Relaxed structures: ReSTe

In ReSTe, every Re atom was replaced by Mo or Ta. Each began in the structure of ReSTe, and the atoms and the lattice relaxed within its symmetry.

TaSTe (F-43m), relaxed in PBEsol:
{"group": "F-43m", "cell": {"a": 10.44}, "sites": [["S", "16e", 0.1281, 0.1281, 0.1281], ["Ta", "16e", 0.0994, 0.0994, 0.9006], ["Te", "16e", 0.1276, 0.1276, 0.6276]]}

TaSTe (F-43m), held on the lattice of ReSTe, relaxed in PBEsol:
{"group": "F-43m", "cell": {"a": 10.028}, "sites": [["S", "16e", 0.1339, 0.1339, 0.1339], ["Ta", "16e", 0.1013, 0.1013, 0.8987], ["Te", "16e", 0.1211, 0.1211, 0.6211]]}
